Crystal record: ZrCuPb (P63/mmc)

ZrCuPb was derived from GdCuPb (P63/mmc) by replacing Gd by Zr.

How was it computed?
PBE: plane-wave DFT (VASP), gave the structure
PET-OMat-S: machine-learned potential, relaxed for itself

Computing times, on virtual CPUs of a shared server
Method | k-points | One run
PBE (VASP) | 9×9×5 | 66 s on 2 CPUs
r2SCAN (VASP) | 9×9×5 | 5 min on 2 CPUs
PET-OMat-S | n/a | under 1 s on 1 CPU
One run is the wall time to compute the 6-atom cell from scratch, at fixed geometry with those k-points, plus any analysis of its bands, orbitals and charges, which differs between methods.

A machine-learned potential finds that this structure, once disturbed, distorts and gains at least 17 meV per atom. The density of states is a broadened average over interpolated bands, and can be 20% or more from the value at the Fermi level itself.

What does the calculation predict?
Method | Formation energy (eV/atom) | Volume per atom (Å³) | Bulk modulus (GPa) | Density of states at E_F (states/eV per atom)
PBE | −0.088 | 19.89 | n/a | 0.35
PET-OMat-S | −0.070 | 19.82 | 96 | n/a

It has no band gap in PBE, and the states at the Fermi level are mainly Zr d. With 12×12×6 k-points in place of 9×9×5, PBE gives a density of states at E_F of 0.39 states/eV per atom.

What is known of its stability?
At 0 K, PET-OMat-S finds it unstable, with imaginary vibration at the zone centre (down to 75i cm⁻¹).

Where are the atoms?
data_ZrCuPb
_symmetry_space_group_name_H-M 'P63/mmc'
_symmetry_Int_Tables_number 194
_cell_length_a 4.613
_cell_length_b 4.613
_cell_length_c 6.476
_cell_angle_alpha 90
_cell_angle_beta 90
_cell_angle_gamma 120
loop_
_atom_site_label
_atom_site_fract_x
_atom_site_fract_y
_atom_site_fract_z
Cu1 0.3333 0.6667 0.25
Zr1 0 0 0
Pb1 0.6667 0.3333 0.25